Relaxed structures: In5AlSb6

In In5AlSb6, one Sb atom in 24 (site 2 of 3) was replaced by As or Bi. All runs used one cell of 48 atoms, in which the atoms and the lattice relaxed.

In5AlSb6 (P-4m2), relaxed in HSE06:
{"group": "P-4m2", "cell": {"a": 4.609, "c": 19.248}, "sites": [["Al", "1c", 0.5, 0.5, 0.5], ["In", "1a", 0, 0, 0], ["In", "2e", 0, 0, 0.3399], ["In", "2f", 0.5, 0.5, 0.17], ["Sb", "2g", 0, 0.5, 0.255], ["Sb", "2g", 0, 0.5, 0.5744], ["Sb", "2g", 0, 0.5, 0.915]]}

In5AlSb6 (P-4m2), relaxed in PBEsol:
{"group": "P-4m2", "cell": {"a": 4.611, "c": 19.055}, "sites": [["Al", "1c", 0.5, 0.5, 0.5], ["In", "1a", 0, 0, 0], ["In", "2e", 0, 0, 0.34], ["In", "2f", 0.5, 0.5, 0.1701], ["Sb", "2g", 0, 0.5, 0.2551], ["Sb", "2g", 0, 0.5, 0.5744], ["Sb", "2g", 0, 0.5, 0.9149]]}

In5AlSb6 (P-4m2), relaxed in r2SCAN:
{"group": "P-4m2", "cell": {"a": 4.616, "c": 19.259}, "sites": [["Al", "1c", 0.5, 0.5, 0.5], ["In", "1a", 0, 0, 0], ["In", "2e", 0, 0, 0.34], ["In", "2f", 0.5, 0.5, 0.1701], ["Sb", "2g", 0, 0.5, 0.2551], ["Sb", "2g", 0, 0.5, 0.5743], ["Sb", "2g", 0, 0.5, 0.915]]}

As substituting for Sb (site 2 of 3) in In5AlSb6 (P-4m2), 1 in 24, relaxed in HSE06:
48
Lattice="0 9.1873 0 -9.194 0 0 4.597 4.5936 19.1835" pbc="T T T"
In -4.587 4.594 0.015
In -0.01 4.594 0.015
In -4.597 9.187 0.004
In 0 9.187 0.004
Sb -6.896 4.594 1.636
Sb -6.896 9.187 1.637
Sb -2.299 9.187 1.641
Sb -2.299 4.594 1.684
In -6.896 2.298 3.272
In -2.299 2.272 3.312
In -6.896 6.89 3.272
In -2.299 6.916 3.312
Sb -4.617 2.277 4.931
Sb 0.02 2.277 4.931
Sb -4.617 6.91 4.931
Sb 0.02 6.91 4.931
In -4.61 4.594 6.532
In 0.013 4.594 6.532
In -4.694 9.187 6.609
In 0.097 9.187 6.609
Sb -6.896 4.594 8.185
Sb -2.299 4.594 8.162
As -6.896 9.187 8.176
Sb -2.299 9.187 8.157
Al -6.896 7.005 9.51
Al -6.896 11.37 9.51
Al -2.299 6.896 9.584
Al -2.299 11.478 9.584
Sb -4.615 6.913 10.978
Sb 0.018 6.913 10.978
Sb -4.615 11.462 10.978
Sb 0.018 11.462 10.978
In -4.625 4.594 12.609
In 0.028 4.594 12.609
In -4.594 9.187 12.654
In -0.003 9.187 12.654
Sb -2.299 4.594 14.23
Sb 2.299 4.594 14.278
Sb -2.299 9.187 14.287
Sb 2.299 9.187 14.282
In -2.299 6.877 15.905
In 2.299 6.891 15.917
In -2.299 11.497 15.905
In 2.299 11.483 15.917
Sb -4.596 6.891 17.551
Sb -0.001 6.891 17.551
Sb -4.596 11.484 17.551
Sb -0.001 11.484 17.551

As substituting for Sb (site 2 of 3) in In5AlSb6 (P-4m2), 1 in 24, relaxed in PBEsol:
48
Lattice="0 9.1769 0 -9.197 0 0 4.5985 4.5884 19.0195" pbc="T T T"
In -4.587 4.588 0.018
In -0.012 4.588 0.018
In -4.599 9.177 0.007
In 0 9.177 0.007
Sb -6.898 4.588 1.62
Sb -6.898 9.177 1.624
Sb -2.299 9.177 1.627
Sb -2.299 4.588 1.672
In -6.898 2.296 3.249
In -6.898 6.88 3.249
In -2.299 2.27 3.289
In -2.299 6.907 3.289
Sb -4.618 2.274 4.891
Sb 0.019 2.274 4.891
Sb -4.618 6.903 4.891
Sb 0.019 6.903 4.891
In -4.614 4.588 6.481
In 0.015 4.588 6.481
In -4.697 9.177 6.561
In 0.098 9.177 6.561
Sb -6.898 4.588 8.122
Sb -2.299 4.588 8.092
As -6.898 9.177 8.104
Sb -2.299 9.177 8.085
Al -6.898 7.002 9.421
Al -6.898 11.352 9.421
Al -2.299 6.889 9.504
Al -2.299 11.465 9.504
Sb -4.619 6.905 10.878
Sb 0.02 6.905 10.878
Sb -4.619 11.448 10.878
Sb 0.02 11.448 10.878
In -4.628 4.588 12.497
In 0.03 4.588 12.497
In -4.594 9.177 12.544
In -0.004 9.177 12.544
Sb -2.299 4.588 14.098
Sb 2.299 4.588 14.154
Sb -2.299 9.177 14.163
Sb 2.299 9.177 14.156
In -2.299 6.865 15.767
In 2.299 6.883 15.783
In -2.299 11.488 15.767
In 2.299 11.471 15.783
Sb -4.596 6.883 17.398
Sb -0.002 6.883 17.398
Sb -4.596 11.471 17.398
Sb -0.002 11.471 17.398

As substituting for Sb (site 2 of 3) in In5AlSb6 (P-4m2), 1 in 24, relaxed in r2SCAN:
48
Lattice="0 9.2017 0 -9.2083 0 0 4.6041 4.6009 19.1936" pbc="T T T"
In -4.593 4.601 0.015
In -0.011 4.601 0.015
In -4.604 9.202 0.004
In 0 9.202 0.004
Sb -6.906 4.601 1.638
Sb -6.906 9.202 1.638
Sb -2.302 9.202 1.643
Sb -2.302 4.601 1.688
In -6.906 2.301 3.274
In -2.302 2.274 3.316
In -6.906 6.9 3.274
In -2.302 6.928 3.316
Sb -4.625 2.28 4.936
Sb 0.021 2.28 4.936
Sb -4.625 6.921 4.936
Sb 0.021 6.921 4.936
In -4.618 4.601 6.538
In 0.014 4.601 6.538
In -4.703 9.202 6.616
In 0.099 9.202 6.616
Sb -6.906 4.601 8.194
Sb -2.302 4.601 8.169
As -6.906 9.202 8.185
Sb -2.302 9.202 8.163
Al -6.906 7.02 9.512
Al -6.906 11.383 9.512
Al -2.302 6.907 9.588
Al -2.302 11.496 9.588
Sb -4.623 6.925 10.979
Sb 0.019 6.925 10.979
Sb -4.623 11.479 10.979
Sb 0.019 11.479 10.979
In -4.634 4.601 12.611
In 0.03 4.601 12.611
In -4.601 9.202 12.659
In -0.004 9.202 12.659
Sb -2.302 4.601 14.233
Sb 2.302 4.601 14.285
Sb -2.302 9.202 14.294
Sb 2.302 9.202 14.288
In -2.302 6.887 15.912
In 2.302 6.902 15.925
In -2.302 11.517 15.912
In 2.302 11.501 15.925
Sb -4.603 6.902 17.56
Sb -0.001 6.902 17.56
Sb -4.603 11.502 17.56
Sb -0.001 11.502 17.56

Bi substituting for Sb (site 2 of 3) in In5AlSb6 (P-4m2), 1 in 24, relaxed in HSE06:
48
Lattice="0 9.2323 0 -9.2287 0 0 4.6143 4.6162 19.2628" pbc="T T T"
In -4.614 0 -0.001
In 0 0 -0.001
Sb -6.922 4.616 1.634
Sb -2.307 4.616 1.617
Sb -6.922 9.232 1.635
Sb -2.307 9.232 1.635
In -6.922 2.308 3.27
In -2.307 2.318 3.257
In -6.922 6.924 3.27
In -2.307 6.915 3.257
Sb -4.608 2.315 4.898
Sb -0.006 2.315 4.898
Sb -4.608 6.917 4.898
Sb -0.006 6.917 4.898
In -4.61 4.616 6.544
In -0.004 4.616 6.544
In -4.582 9.232 6.517
In -0.033 9.232 6.517
Sb -6.922 4.616 8.191
Sb -2.307 4.616 8.198
Bi -6.922 9.232 8.205
Sb -2.307 9.232 8.2
Al -2.307 2.31 9.633
Al -2.307 6.923 9.633
Al 2.307 2.351 9.664
Al 2.307 6.881 9.664
Sb -4.607 6.917 11.079
Sb -0.007 6.917 11.079
Sb -4.607 11.548 11.079
Sb -0.007 11.548 11.079
In -4.604 4.616 12.734
In -0.01 4.616 12.734
In -4.616 9.232 12.718
In 0.001 9.232 12.718
Sb -2.307 4.616 14.373
Sb 2.307 4.616 14.354
Sb -2.307 9.232 14.352
Sb 2.307 9.232 14.354
In -2.307 6.929 15.994
In 2.307 6.924 15.989
In -2.307 11.535 15.994
In 2.307 11.541 15.989
Sb -4.615 6.924 17.625
Sb 0 6.924 17.625
Sb -4.615 11.541 17.625
Sb 0 11.541 17.625
In -4.61 9.232 19.257
In -0.004 9.232 19.257

Bi substituting for Sb (site 2 of 3) in In5AlSb6 (P-4m2), 1 in 24, relaxed in PBEsol:
48
Lattice="0 9.2411 0 -9.2344 0 0 4.6172 4.6206 19.0609" pbc="T T T"
In -4.617 0 -0.001
In 0 0 -0.001
Sb -6.926 4.621 1.618
Sb -2.309 4.621 1.598
Sb -6.926 9.241 1.619
Sb -2.309 9.241 1.619
In -6.926 2.31 3.236
In -2.309 2.321 3.222
In -6.926 6.931 3.236
In -2.309 6.92 3.222
Sb -4.611 2.318 4.847
Sb -0.007 2.318 4.847
Sb -4.611 6.923 4.847
Sb -0.007 6.923 4.847
In -4.582 9.241 6.446
In -0.035 9.241 6.446
In -4.612 4.621 6.475
In -0.005 4.621 6.475
Sb -6.926 4.621 8.103
Sb -2.309 4.621 8.113
Bi -6.926 9.241 8.118
Sb -2.309 9.241 8.114
Al -2.309 2.311 9.532
Al -2.309 6.93 9.532
Al 2.309 2.356 9.564
Al 2.309 6.885 9.564
Sb -4.61 6.924 10.965
Sb -0.007 6.924 10.965
Sb -4.61 11.558 10.965
Sb -0.007 11.558 10.965
In -4.605 4.621 12.601
In -0.012 4.621 12.601
In -4.619 9.241 12.585
In 0.002 9.241 12.585
Sb -2.309 4.621 14.225
Sb 2.309 4.621 14.201
Sb -2.309 9.241 14.2
Sb 2.309 9.241 14.204
In -2.309 6.937 15.826
In 2.309 6.929 15.82
In -2.309 11.545 15.826
In 2.309 11.553 15.82
Sb -4.618 6.93 17.441
Sb 0.001 6.93 17.441
Sb -4.618 11.552 17.441
Sb 0.001 11.552 17.441
In -4.613 9.241 19.053
In -0.005 9.241 19.053

Bi substituting for Sb (site 2 of 3) in In5AlSb6 (P-4m2), 1 in 24, relaxed in r2SCAN:
48
Lattice="0 9.2485 0 -9.2445 0 0 4.6222 4.6243 19.2724" pbc="T T T"
In -4.622 0 -0.001
In 0 0 -0.001
Sb -6.933 4.624 1.636
Sb -2.311 4.624 1.617
Sb -6.933 9.248 1.637
Sb -2.311 9.249 1.636
In -6.933 2.312 3.273
In -2.311 2.323 3.258
In -6.933 6.936 3.273
In -2.311 6.926 3.258
Sb -4.616 2.32 4.902
Sb -0.007 2.32 4.902
Sb -4.616 6.929 4.902
Sb -0.007 6.929 4.902
In -4.618 4.624 6.548
In -0.005 4.624 6.548
In -4.589 9.249 6.52
In -0.034 9.249 6.52
Sb -6.933 4.624 8.198
Sb -2.311 4.624 8.206
Bi -6.933 9.248 8.211
Sb -2.311 9.249 8.207
Al -2.311 2.314 9.637
Al -2.311 6.935 9.637
Al 2.311 2.357 9.67
Al 2.311 6.891 9.67
Sb -4.615 6.929 11.082
Sb -0.007 6.929 11.082
Sb -4.615 11.568 11.082
Sb -0.007 11.568 11.082
In -4.611 4.624 12.739
In -0.011 4.624 12.739
In -4.624 9.249 12.723
In 0.002 9.249 12.723
Sb -2.311 4.624 14.38
Sb 2.311 4.624 14.36
Sb -2.311 9.249 14.358
Sb 2.311 9.248 14.36
In -2.311 6.942 16.001
In 2.311 6.936 15.996
In -2.311 11.555 16.001
In 2.311 11.561 15.996
Sb -4.623 6.936 17.634
Sb 0 6.936 17.634
Sb -4.623 11.561 17.634
Sb 0 11.561 17.634
In -4.618 9.249 19.266
In -0.004 9.249 19.266
